CuCNO (R3m)

CuCNO was modelled from CuCNS (R3m) by replacing S by O.

The geometry is from PBEsol (VASP, 520 eV cutoff) under symmetry constraints. Single-point runs followed with the hybrid B3LYP (VASP) and r2SCAN (GPAW). Values from the machine-learned potential MACE-MPA-0 follow a separate relaxation.

Computing times, on virtual CPUs of a shared server
Method | k-points | One run
PBEsol (VASP) | 10×10×10 | not given
r2SCAN (GPAW) | 10×10×10 | 9.9 min on 2 CPUs
B3LYP (VASP) | 5×5×5 | not given
MACE-MPA-0 | n/a | under 1 s on 1 CPU
One run is the wall time to compute the 4-atom cell from scratch, at fixed geometry with those k-points, plus any analysis of its bands, orbitals and charges, which differs between methods.

A machine-learned potential finds that this structure, once disturbed, distorts and gains at least 89 meV per atom. The formation energy's elemental references include diamond-cubic C.

The crystal is trigonal (R3m). Its primitive cell in JSON:
{"lattice_angstrom": [[3.1744, 0.0, 0.0], [-1.5872, -2.7491, 0.0], [0.0, 1.8327, -5.4572]], "species": ["C", "N", "O", "Cu"], "fractional": [[0.1921, 0.3843, 0.5764], [0.1205, 0.2411, 0.3616], [0.2691, 0.5382, 0.8074], [0.0109, 0.0218, 0.0326]]}

Property | Method and value
Band gap (eV) | PBEsol gives 1.35, B3LYP gives 3.59, r2SCAN gives 1.72
Formation energy (eV/atom) | PBEsol gives −0.115, MACE-MPA-0 gives −0.183
Volume per atom (Å³) | PBEsol gives 11.91, MACE-MPA-0 gives 13.53
Harmonic-mean electron mass (m_e) | PBEsol gives 0.632, r2SCAN gives 0.623
Mean electronic permittivity | PBEsol gives 4.25
Highest TO phonon at Γ (cm⁻¹) | PBEsol gives 2363, MACE-MPA-0 gives 2317

In PBEsol the gap is indirect; the valence edge is mainly Cu d; the conduction edge is mainly Cu s, O s and Cu d.

At 0 K, PBEsol finds it unstable, with imaginary vibration at the zone centre (down to 99i cm⁻¹).